Monoclinic BiAsSe3 from first principles

The starting structure is a calculated one from the Alexandria database (agm005829844).

VASP relaxed the cell in r2SCAN, with PBE PAW potentials (As, Se, Bi_d), a 450 eV cutoff, Gaussian smearing of 0.02 eV. That geometry also served for G0W0@r2SCAN (VASP).

Computing times, on virtual CPUs of a shared AMD EPYC server
Method | k-points | One run
r2SCAN (VASP) | 4×7×3 | not given
r2SCAN (GPAW) | 4×7×3 | 8.9 min on 8 CPUs
TASK (GPAW) | 4×7×3 | 7.8 min on 6 CPUs
SCAN+rVV10 (VASP) | 4×7×3 | not given
PBE0 (VASP) | 3×4×2 | not given
HSE06 (VASP) | 3×4×2 | not given
G0W0@r2SCAN (VASP) | 2×4×1 | not given
evGW@r2SCAN (VASP) | 2×4×1 | not given
One run is the wall time to compute the 10-atom cell from scratch, at fixed geometry with those k-points, plus any analysis of its bands, orbitals and charges, which differs between methods. Semilocal runs correct the energies, forces and stresses of HSE06 (VASP) for a coarse k-mesh, and a single run's time leaves them out.

A machine-learned potential finds that this structure, once disturbed, distorts and gains at least 9 meV per atom. The G0W0@r2SCAN k-mesh misses a band edge, which was reached by a step of 0.22 eV along the r2SCAN bands. Spin-orbit coupling is left out of the properties listed below, though the crystal holds Bi.

data_BiAsSe3
_symmetry_space_group_name_H-M 'P21/m'
_symmetry_Int_Tables_number 11
_cell_length_a 6.563
_cell_length_b 3.952
_cell_length_c 10.804
_cell_angle_alpha 90
_cell_angle_beta 97.11
_cell_angle_gamma 90
loop_
_atom_site_label
_atom_site_fract_x
_atom_site_fract_y
_atom_site_fract_z
As1 0.7336 0.25 0.5147
Se1 0.4362 0.25 0.6337
Se2 0.2418 0.25 0.9525
Se3 0.068 0.25 0.3342
Bi1 0.1681 0.75 0.1374

At 0 K, the machine-learned potential PET-MAD-S 1.6 finds it unstable, with imaginary vibration at the zone centre (down to 28i cm⁻¹).

Property | Method and value
Band gap (eV) | r2SCAN gives 0.72, G0W0@r2SCAN gives 0.89
Formation energy (eV/atom) | r2SCAN gives −0.213
Volume per atom (Å³) | r2SCAN gives 27.81
Harmonic-mean electron mass (m_e) | r2SCAN gives 0.172

In r2SCAN the gap is indirect; the valence edge is mainly Se p; the conduction edge is mainly As p and Bi p. evGW@r2SCAN tends to overestimate gaps. The self-consistent evGW@r2SCAN in the program VASP gives a band gap of 0.89 eV. PBE0 typically makes a semiconductor's gap 0.5 eV too wide. The hybrid PBE0 in the program VASP disagrees on the band gap, giving 1.52 eV. PBEsol in the program VASP disagrees on the band gap, giving 0.39 eV.